Relaxed structures: LiRuGa2

Films of LiRuGa2 with (110) faces were cut to different thicknesses. Each has the bulk's composition, and bare surfaces. The in-plane lattice was held at the bulk's, and all atoms relaxed.

LiRuGa2 (Fm-3m), relaxed in PBE (GPAW):
{"group": "Fm-3m", "cell": {"a": 6.07}, "sites": [["Ga", "8c", 0.25, 0.25, 0.25], ["Li", "4b", 0, 0, 0.5], ["Ru", "4a", 0, 0, 0]]}

The (110) surface of LiRuGa2 (Fm-3m), 4.3 Å film, relaxed in PBE (GPAW):
8
Lattice="4.2919 0 0 0 6.0697 0 0 0 15.146" pbc="T T F"
Li 2.146 0 6.159
Ga 0 1.755 6.39
Ga 0 4.314 6.39
Ru 2.146 3.035 6.989
Ru 0 0 8.157
Ga 2.146 1.28 8.756
Ga 2.146 4.79 8.756
Li 0 3.035 8.987

The (110) surface of LiRuGa2 (Fm-3m), 6.4 Å film, relaxed in PBE (GPAW):
12
Lattice="4.2919 0 0 0 6.0697 0 0 0 17.292" pbc="T T F"
Li 2.146 0 6.34
Ga 0 1.625 6.49
Ga 0 4.445 6.49
Ru 2.146 3.035 6.59
Ru 0 0 8.646
Ga 2.146 1.536 8.646
Li 0 3.035 8.646
Ga 2.146 4.533 8.646
Ru 2.146 3.035 10.702
Ga 0 1.625 10.802
Ga 0 4.445 10.802
Li 2.146 0 10.952

The (110) surface of LiRuGa2 (Fm-3m), 8.6 Å film, relaxed in PBE (GPAW):
16
Lattice="4.2919 0 0 0 6.0697 0 0 0 19.4379" pbc="T T F"
Li 2.146 0 6.354
Ga 0 1.674 6.425
Ga 0 4.396 6.425
Ru 2.146 3.035 6.675
Ru 0 0 8.472
Ga 2.146 1.544 8.715
Li 0 3.035 8.686
Ga 2.146 4.526 8.715
Ga 0 1.491 10.723
Ga 0 4.579 10.723
Li 2.146 0 10.752
Ru 2.146 3.035 10.966
Ru 0 0 12.763
Ga 2.146 1.361 13.013
Ga 2.146 4.709 13.013
Li 0 3.035 13.084

The (110) surface of LiRuGa2 (Fm-3m), 10.7 Å film, relaxed in PBE (GPAW):
20
Lattice="4.2919 0 0 0 6.0697 0 0 0 21.5839" pbc="T T F"
Li 2.146 0 6.285
Ga 0 1.656 6.476
Ga 0 4.414 6.476
Ru 2.146 3.035 6.657
Ru 0 0 8.599
Ga 2.146 1.502 8.646
Ga 2.146 4.568 8.646
Li 0 3.035 8.731
Li 2.146 0 10.792
Ga 0 1.472 10.792
Ru 2.146 3.035 10.792
Ga 0 4.598 10.792
Ga 2.146 1.502 12.937
Li 0 3.035 12.853
Ga 2.146 4.568 12.937
Ru 0 0 12.984
Ru 2.146 3.035 14.927
Ga 0 1.656 15.108
Ga 0 4.414 15.108
Li 2.146 0 15.299
